Relaxed structures: NbVO5

One point defect at a time was put into NbVO5: O vacancy (next to 1 Nb and 2 V); Nb-on-V antisite. The perfect cell has 28 atoms. Its lattice was held, and the atoms relaxed.

A neutral O vacancy (next to 1 Nb and 2 V) in NbVO5 (Cm), 28-atom cell, spin-polarized, relaxed in r2SCAN:
27
Lattice="-6.0829 1.851 -4.0333 6.1958 -1.851 -4.0357 -6.1394 -5.5531 0.0012" pbc="T T T"
O 0.181 -0.091 -7.965
O -4.205 -5.565 -6.018
O -1.836 -3.752 -6.006
O -1.749 -0.108 -6.012
O -4.324 -1.935 -5.911
Nb 4.38 -1.912 -4.25
Nb -1.746 -3.768 -4.241
Nb -7.88 -1.928 -4.233
V -4.314 -1.914 -4.176
Nb -1.74 -0.07 -4.24
O 0.174 -3.78 -4.119
O -8.437 -3.771 -3.966
O 3.812 -3.773 -4.016
O -10.061 -1.923 -3.975
O 0.15 -0.032 -3.969
O -2.285 -5.618 -3.916
O -2.244 -1.92 -3.937
O 2.223 -1.915 -3.949
O -3.909 -0.092 -3.872
O -3.898 -3.748 -3.832
O -6.031 -1.922 -3.752
V -10.433 -3.757 -3.567
V 1.844 -3.775 -3.595
V -4.285 -5.624 -3.55
O -4.297 -5.678 -1.965
O -1.62 -3.777 -1.966
O -1.756 -0.041 -1.982

A neutral O vacancy (next to 1 Nb and 2 V) in NbVO5 (Cm), 28-atom cell, spin-polarized, relaxed in PBEsol:
27
Lattice="-6.0831 1.8497 -3.9989 6.1946 -1.8497 -3.9993 -6.1389 -5.549 0.0002" pbc="T T T"
O 0.173 -0.07 -7.897
O -4.198 -5.55 -5.957
O -1.81 -3.742 -5.957
O -1.774 -0.122 -5.973
O -4.315 -1.934 -5.858
Nb -1.748 -3.768 -4.175
Nb -7.883 -1.926 -4.171
Nb 4.386 -1.911 -4.199
Nb -1.743 -0.073 -4.189
O 0.171 -3.794 -4.054
V -4.304 -1.907 -4.138
O 3.822 -3.772 -3.988
O -10.045 -1.895 -3.96
O 0.134 -0.034 -3.954
O -2.303 -5.614 -3.885
O -8.446 -3.769 -3.939
O -2.26 -1.923 -3.876
O 2.212 -1.945 -3.938
O -3.9 -3.732 -3.792
O -3.922 -0.108 -3.833
O -6.002 -1.934 -3.728
V 1.851 -3.757 -3.577
V -10.426 -3.745 -3.551
V -4.285 -5.615 -3.539
O -1.761 -0.037 -1.979
O -4.306 -5.681 -1.946
O -1.614 -3.778 -1.949

A neutral O vacancy (next to 1 Nb and 2 V) in NbVO5 (Cm), 28-atom cell, spin-polarized, relaxed in r2SCAN+rVV10:
27
Lattice="-6.0766 1.8472 -4.0087 6.1861 -1.8472 -4.0062 -6.1313 -5.5417 -0.0012" pbc="T T T"
O 0.177 -0.089 -7.895
O -4.184 -5.539 -5.965
O -1.857 -3.734 -5.975
O -1.767 -0.127 -5.984
O -4.329 -1.932 -5.875
Nb -1.743 -3.76 -4.207
Nb -7.866 -1.924 -4.205
Nb 4.375 -1.906 -4.216
Nb -1.741 -0.072 -4.208
O 0.178 -3.775 -4.123
V -4.311 -1.912 -4.135
O -8.428 -3.763 -3.952
O 3.8 -3.766 -4.012
O -10.049 -1.918 -3.966
O 0.148 -0.03 -3.96
O -2.285 -5.606 -3.882
O -2.246 -1.917 -3.893
O 2.216 -1.913 -3.935
O -3.897 -3.741 -3.789
O -3.908 -0.09 -3.832
O -6.025 -1.915 -3.703
V 1.84 -3.768 -3.58
V -4.283 -5.614 -3.529
V -10.418 -3.749 -3.544
O -1.587 -3.774 -1.964
O -1.738 -0.025 -1.98
O -4.304 -5.683 -1.942

A neutral Nb-on-V antisite in NbVO5 (Cm), 28-atom cell, relaxed in r2SCAN:
28
Lattice="-6.0829 1.851 -4.0333 6.1958 -1.851 -4.0357 -6.1394 -5.5531 0.0012" pbc="T T T"
O -1.797 -3.69 -6.161
O -4.183 -5.554 -6.091
O -1.69 -0.027 -6.119
O -4.267 -1.858 -5.926
Nb -1.822 -3.689 -4.398
Nb -7.877 -1.875 -4.373
Nb 4.433 -1.824 -4.354
Nb -1.723 -0.018 -4.352
O -8.39 -3.73 -4.055
O 0.038 -3.68 -4.105
O 3.927 -3.696 -4.08
O -5.973 -5.581 -4.049
O -2.272 -5.542 -4.028
O -12.104 -3.683 -4.018
O -3.927 -3.705 -3.974
O -10.004 -1.911 -4.037
O -6.007 -1.856 -3.97
O -2.293 -1.841 -4.014
O 2.284 -1.796 -4.011
O -3.893 0.004 -3.995
V -4.298 -1.836 -3.659
V -4.275 -5.528 -3.628
V -10.397 -3.742 -3.637
Nb 1.849 -3.702 -3.628
O -1.742 -3.717 -2.097
O -4.25 -1.833 -2.06
O -1.716 0.031 -2.082
O -4.28 -5.565 -2.046

A neutral Nb-on-V antisite in NbVO5 (Cm), 28-atom cell, relaxed in PBEsol:
28
Lattice="-6.0831 1.8497 -3.9989 6.1946 -1.8497 -3.9993 -6.1389 -5.549 0.0002" pbc="T T T"
O -1.791 -3.688 -6.114
O -1.687 -0.027 -6.075
O -4.184 -5.548 -6.026
O -4.257 -1.855 -5.868
Nb -1.824 -3.686 -4.341
Nb -7.88 -1.874 -4.322
Nb 4.429 -1.823 -4.298
Nb -1.727 -0.018 -4.297
O 0.037 -3.675 -4.064
O -5.976 -5.577 -4.014
O -2.276 -5.539 -3.993
O -12.105 -3.68 -3.988
O -8.395 -3.727 -4.022
O 3.926 -3.693 -4.047
O -10.003 -1.908 -4.004
O -2.296 -1.839 -3.977
O 2.286 -1.795 -3.98
O -3.892 0.004 -3.961
O -3.928 -3.702 -3.942
O -6.009 -1.857 -3.946
V -4.274 -5.523 -3.609
V -10.396 -3.74 -3.617
Nb 1.854 -3.698 -3.612
V -4.298 -1.836 -3.641
O -1.749 -3.714 -2.09
O -1.717 0.031 -2.073
O -4.276 -5.562 -2.019
O -4.255 -1.834 -2.032

A neutral Nb-on-V antisite in NbVO5 (Cm), 28-atom cell, relaxed in r2SCAN+rVV10:
28
Lattice="-6.0766 1.8472 -4.0087 6.1861 -1.8472 -4.0062 -6.1313 -5.5417 -0.0012" pbc="T T T"
O -1.81 -3.682 -6.132
O -1.696 -0.032 -6.091
O -4.172 -5.538 -6.039
O -4.268 -1.855 -5.877
Nb -1.822 -3.682 -4.366
Nb -7.866 -1.871 -4.346
Nb 4.427 -1.82 -4.319
Nb -1.722 -0.019 -4.32
O 0.039 -3.671 -4.094
O 3.921 -3.688 -4.055
O -5.966 -5.572 -4.031
O -2.272 -5.531 -3.996
O -12.09 -3.672 -3.991
O -8.382 -3.722 -4.035
O -9.994 -1.907 -4.022
O -2.293 -1.837 -3.984
O 2.278 -1.792 -3.988
O -3.893 0.004 -3.968
O -3.927 -3.698 -3.945
O -6.003 -1.854 -3.933
V -4.271 -5.518 -3.605
V -10.383 -3.734 -3.617
Nb 1.845 -3.695 -3.607
V -4.294 -1.832 -3.634
O -1.731 -3.709 -2.098
O -1.712 0.034 -2.081
O -4.277 -5.56 -2.021
O -4.235 -1.828 -2.033
